Relaxed structures: SnSiO4

A uniaxial stress strained SnSiO4 along [100]. Positive strain is tensile. Indices refer to the conventional cell of the ordered crystal (C2). The atoms and the rest of the lattice relaxed, so that the only stress is the imposed one.

SnSiO4 (C2), -2% uniaxial strain along [100], relaxed in PBE (VASP):
{"group": "C2", "cell": {"a": 5.213, "b": 9.482, "c": 8.977, "beta": 90.92}, "sites": [["O", "2a", 0, 0.37, 0], ["O", "2b", 0, 0.6456, 0.5], ["O", "4c", 0.1331, 0.691, 0.7862], ["O", "4c", 0.1866, 0.2892, 0.6675], ["O", "4c", 0.2466, 0.5149, 0.2788], ["Si", "4c", 0.1047, 0.6603, 0.3315], ["Sn", "4c", 0.1018, 0.3368, 0.2051]]}

SnSiO4 (C2), -1% uniaxial strain along [100], relaxed in PBE (VASP):
{"group": "C2", "cell": {"a": 5.266, "b": 9.452, "c": 9.0, "beta": 90.96}, "sites": [["O", "2a", 0, 0.3679, 0], ["O", "2b", 0, 0.6478, 0.5], ["O", "4c", 0.1373, 0.691, 0.7847], ["O", "4c", 0.1913, 0.2897, 0.6699], ["O", "4c", 0.2399, 0.5147, 0.279], ["Si", "4c", 0.1007, 0.661, 0.3312], ["Sn", "4c", 0.0977, 0.3359, 0.2053]]}

SnSiO4 (C2), +1% uniaxial strain along [100], relaxed in PBE (VASP):
{"group": "C2", "cell": {"a": 5.373, "b": 9.404, "c": 9.005, "beta": 90.79}, "sites": [["O", "2a", 0, 0.3623, 0], ["O", "2b", 0, 0.6507, 0.5], ["O", "4c", 0.1394, 0.6928, 0.783], ["O", "4c", 0.1954, 0.2897, 0.6724], ["O", "4c", 0.2304, 0.5146, 0.2782], ["Si", "4c", 0.0965, 0.6624, 0.3305], ["Sn", "4c", 0.0935, 0.334, 0.2058]]}

SnSiO4 (C2), +2% uniaxial strain along [100], relaxed in PBE (VASP):
{"group": "C2", "cell": {"a": 5.425, "b": 9.375, "c": 9.029, "beta": 90.71}, "sites": [["O", "2a", 0, 0.3588, 0], ["O", "2b", 0, 0.6522, 0.5], ["O", "4c", 0.144, 0.6931, 0.781], ["O", "4c", 0.2007, 0.2904, 0.6749], ["O", "4c", 0.2235, 0.5147, 0.2776], ["Si", "4c", 0.0922, 0.6632, 0.3302], ["Sn", "4c", 0.0891, 0.3331, 0.206]]}

SnSiO4 (C2), +2% uniaxial strain along [100], other dimensions held, relaxed in PBE (VASP):
{"group": "C2", "cell": {"a": 5.426, "b": 9.429, "c": 9.002, "beta": 90.91}, "sites": [["O", "2a", 0, 0.3612, 0], ["O", "2b", 0, 0.6531, 0.5], ["O", "4c", 0.1415, 0.6944, 0.7824], ["O", "4c", 0.1973, 0.2882, 0.6743], ["O", "4c", 0.2227, 0.5142, 0.2787], ["Si", "4c", 0.0936, 0.6629, 0.3301], ["Sn", "4c", 0.0908, 0.3332, 0.2063]]}
